Relaxed structures: WMoSe2Te2

Biaxial strain was applied to WMoSe2Te2 in the (0001) plane. Positive strain is tensile. Indices refer to the conventional cell of the ordered crystal (P-6m2). The atoms and the rest of the lattice relaxed, so that the only stress is the imposed one.

WMoSe2Te2 (P-6m2), -0.75% biaxial strain in the (0001) plane, relaxed in PBE+D3(BJ) (VASP):
{"group": "P-6m2", "cell": {"a": 3.362, "c": 13.249}, "sites": [["Mo", "1f", "2/3", "1/3", 0.5], ["Se", "2h", "1/3", "2/3", 0.3757], ["Te", "2i", "2/3", "1/3", 0.1423], ["W", "1c", "1/3", "2/3", 0]]}

WMoSe2Te2 (P-6m2), -1.5% biaxial strain in the (0001) plane, relaxed in PBE+D3(BJ) (VASP):
{"group": "P-6m2", "cell": {"a": 3.337, "c": 13.291}, "sites": [["Mo", "1f", "2/3", "1/3", 0.5], ["Se", "2h", "1/3", "2/3", 0.3754], ["Te", "2i", "2/3", "1/3", 0.1426], ["W", "1c", "1/3", "2/3", 0]]}

WMoSe2Te2 (P-6m2), -2.25% biaxial strain in the (0001) plane, relaxed in PBE+D3(BJ) (VASP):
{"group": "P-6m2", "cell": {"a": 3.311, "c": 13.336}, "sites": [["Mo", "1f", "2/3", "1/3", 0.5], ["Se", "2h", "1/3", "2/3", 0.3752], ["Te", "2i", "2/3", "1/3", 0.143], ["W", "1c", "1/3", "2/3", 0]]}

WMoSe2Te2 (P-6m2), -2.25% biaxial strain in the (0001) plane, other dimensions held, relaxed in PBE+D3(BJ) (VASP):
{"group": "P-6m2", "cell": {"a": 3.311, "c": 13.207}, "sites": [["Mo", "1f", "2/3", "1/3", 0.5], ["Se", "2h", "1/3", "2/3", 0.3742], ["Te", "2i", "2/3", "1/3", 0.1442], ["W", "1c", "1/3", "2/3", 0]]}
